Relaxed structures: ScNi2Al3

One point defect at a time was put into ScNi2Al3: Al vacancy (4-fold site); Al-on-Ni antisite. The perfect cell has 48 atoms. Its lattice was held, and the atoms relaxed.

ScNi2Al3 (P63/mmc), relaxed in r2SCAN:
{"group": "P6_3/mmc", "cell": {"a": 4.038, "c": 12.499}, "sites": [["Al", "2a", 0, 0, 0], ["Al", "4f", "1/3", "2/3", 0.1231], ["Ni", "4f", "1/3", "2/3", 0.5704], ["Sc", "2b", 0, 0, 0.25]]}

A neutral Al vacancy (4-fold site) in ScNi2Al3 (P63/mmc), 48-atom cell, relaxed in r2SCAN:
{"group": "P3m1", "cell": {"a": 8.076, "c": 12.499}, "sites": [["Al", "1a", 0, 0, 0.8864], ["Al", "1b", "1/3", "2/3", 0.5037], ["Al", "1b", "1/3", "2/3", 0.9971], ["Al", "1c", "2/3", "1/3", 0.1242], ["Al", "1c", "2/3", "1/3", 0.376], ["Al", "3d", 0.1642, 0.3285, 0.381], ["Al", "3d", 0.1686, 0.3372, 0.1228], ["Al", "3d", 0.3331, 0.1665, 0.5], ["Al", "3d", 0.3336, 0.1668, 0.9984], ["Al", "3d", 0.5022, 0.0045, 0.6261], ["Al", "3d", 0.5052, 0.0104, 0.8695], ["Ni", "1a", 0, 0, 0.0755], ["Ni", "1a", 0, 0, 0.4497], ["Ni", "1c", "2/3", "1/3", 0.567], ["Ni", "1c", "2/3", "1/3", 0.9348], ["Ni", "3d", 0.0007, 0.5003, 0.4305], ["Ni", "3d", 0.1677, 0.3354, 0.573], ["Ni", "3d", 0.169, 0.338, 0.9294], ["Ni", "3d", 0.5003, 0.0007, 0.0665], ["Sc", "1b", "1/3", "2/3", 0.2562], ["Sc", "1b", "1/3", "2/3", 0.7499], ["Sc", "3d", 0.288, 0.144, 0.7378], ["Sc", "3d", 0.3311, 0.1655, 0.2499]]}

A neutral Al-on-Ni antisite in ScNi2Al3 (P63/mmc), 48-atom cell, relaxed in r2SCAN:
{"group": "P3m1", "cell": {"a": 8.076, "c": 12.499}, "sites": [["Al", "1a", 0, 0, 0.2246], ["Al", "1a", 0, 0, 0.6156], ["Al", "1a", 0, 0, 0.8895], ["Al", "1b", "1/3", "2/3", 0.4972], ["Al", "1b", "1/3", "2/3", 0.9928], ["Al", "1c", "2/3", "1/3", 0.0991], ["Al", "1c", "2/3", "1/3", 0.3982], ["Al", "3d", 0.0014, 0.5007, 0.6221], ["Al", "3d", 0.002, 0.501, 0.8712], ["Al", "3d", 0.1615, 0.3231, 0.1205], ["Al", "3d", 0.1657, 0.3314, 0.3684], ["Al", "3d", 0.3307, 0.1654, 0.9951], ["Al", "3d", 0.3321, 0.1661, 0.5002], ["Ni", "1a", 0, 0, 0.4191], ["Ni", "1c", "2/3", "1/3", 0.5837], ["Ni", "1c", "2/3", "1/3", 0.9141], ["Ni", "3d", 0.0043, 0.5022, 0.0669], ["Ni", "3d", 0.0046, 0.5023, 0.4259], ["Ni", "3d", 0.1675, 0.335, 0.5637], ["Ni", "3d", 0.1686, 0.3372, 0.9265], ["Sc", "1b", "1/3", "2/3", 0.2434], ["Sc", "1b", "1/3", "2/3", 0.7473], ["Sc", "3d", 0.3222, 0.1611, 0.7491], ["Sc", "3d", 0.3868, 0.1934, 0.249]]}
